Relaxed structures: Sc5Pd4Al

The outermost plane of Pd on both faces of a (101) film of Sc5Pd4Al was replaced by Ni, Rh or Au. The film has 30 atoms in its cell. They relaxed, at the in-plane lattice that an earlier step gave it.

A (101) film of Sc5Pd4Al, about 10 Å thick ({510} on the underlying cubic axes), relaxed in PBEsol:
30
Lattice="16.7742 0 0 0 3.2859 0 0 0 22.029" pbc="T T F"
Sc 9.593 0 6.508
Pd 1.552 1.643 6.9
Sc 12.93 0 7.235
Al 7.362 1.643 7.312
Pd 4.579 1.643 7.353
Sc 16.343 0 7.831
Pd 10.999 1.643 8.235
Sc 2.69 0 8.623
Pd 14.297 1.643 8.915
Sc 5.719 0 9.092
Sc 8.983 0 9.489
Pd 0.65 1.643 9.845
Sc 12.259 0 10.271
Pd 4.02 1.643 10.697
Sc 15.487 0 11.015
Al 7.1 1.643 11.015
Pd 10.179 1.643 11.332
Sc 1.94 0 11.758
Pd 13.55 1.643 12.184
Sc 5.216 0 12.54
Sc 8.48 0 12.937
Pd 16.677 1.643 13.114
Sc 11.51 0 13.406
Pd 3.2 1.643 13.794
Sc 14.63 0 14.198
Al 6.838 1.643 14.717
Pd 9.62 1.643 14.676
Sc 1.269 0 14.794
Pd 12.647 1.643 15.129
Sc 4.606 0 15.521

A (101) film of Sc5Pd4Al, about 10 Å thick ({510} on the underlying cubic axes), with Ni for the outermost Pd, relaxed in PBEsol:
30
Lattice="16.7742 0 0 0 3.2859 0 0 0 21.9935" pbc="T T F"
Sc 9.582 0 6.464
Sc 12.937 0 7.207
Ni 1.558 1.643 7.16
Al 7.339 1.643 7.26
Pd 4.498 1.643 7.357
Sc 16.393 0 7.834
Pd 10.998 1.643 8.18
Sc 2.679 0 8.677
Pd 14.275 1.643 8.926
Sc 5.716 0 9.056
Sc 8.968 0 9.444
Pd 0.648 1.643 9.87
Sc 12.243 0 10.218
Pd 4.07 1.643 10.715
Sc 15.487 0 10.997
Al 7.1 1.643 10.997
Pd 10.129 1.643 11.279
Sc 1.956 0 11.776
Pd 13.551 1.643 12.124
Sc 5.231 0 12.549
Sc 8.483 0 12.938
Pd 16.698 1.643 13.068
Sc 11.521 0 13.316
Pd 3.201 1.643 13.814
Sc 14.581 0 14.159
Pd 9.702 1.643 14.636
Al 6.86 1.643 14.733
Sc 1.263 0 14.786
Ni 12.641 1.643 14.833
Sc 4.617 0 15.53

A (101) film of Sc5Pd4Al, about 10 Å thick ({510} on the underlying cubic axes), with Rh for the outermost Pd, relaxed in PBEsol:
30
Lattice="16.7742 0 0 0 3.2859 0 0 0 21.9935" pbc="T T F"
Sc 9.574 0 6.45
Rh 1.385 1.643 7.132
Sc 12.887 0 7.243
Al 7.341 1.643 7.239
Pd 4.601 1.643 7.314
Sc 16.318 0 7.875
Pd 10.957 1.643 8.183
Sc 2.699 0 8.587
Pd 14.162 1.643 9.032
Sc 5.734 0 9.057
Sc 8.951 0 9.441
Pd 0.701 1.643 9.903
Sc 12.182 0 10.252
Pd 4.098 1.643 10.685
Sc 15.487 0 10.997
Al 7.1 1.643 10.997
Pd 10.102 1.643 11.309
Sc 2.018 0 11.742
Pd 13.498 1.643 12.09
Sc 5.248 0 12.553
Sc 8.465 0 12.936
Pd 0.037 1.643 12.961
Sc 11.501 0 13.406
Pd 3.242 1.643 13.81
Sc 14.656 0 14.119
Pd 9.599 1.643 14.68
Sc 1.312 0 14.75
Al 6.858 1.643 14.754
Rh 12.814 1.643 14.862
Sc 4.625 0 15.544

A (101) film of Sc5Pd4Al, about 10 Å thick ({510} on the underlying cubic axes), with Au for the outermost Pd, relaxed in PBEsol:
30
Lattice="16.7742 0 0 0 3.2859 0 0 0 21.9935" pbc="T T F"
Sc 9.585 0 6.46
Au 1.541 1.643 6.732
Sc 12.922 0 7.229
Al 7.376 1.643 7.301
Pd 4.544 1.643 7.351
Sc 16.302 0 7.885
Pd 10.965 1.643 8.19
Sc 2.69 0 8.618
Pd 14.275 1.643 8.916
Sc 5.731 0 9.064
Sc 8.982 0 9.468
Pd 0.69 1.643 9.942
Sc 12.202 0 10.244
Pd 4.038 1.643 10.637
Sc 15.487 0 10.997
Al 7.1 1.643 10.997
Pd 10.162 1.643 11.356
Sc 1.997 0 11.75
Pd 13.509 1.643 12.051
Sc 5.217 0 12.525
Sc 8.468 0 12.93
Pd 16.699 1.643 13.078
Sc 11.509 0 13.376
Pd 3.235 1.643 13.803
Sc 14.672 0 14.108
Pd 9.655 1.643 14.642
Al 6.823 1.643 14.693
Sc 1.277 0 14.764
Au 12.659 1.643 15.262
Sc 4.614 0 15.533
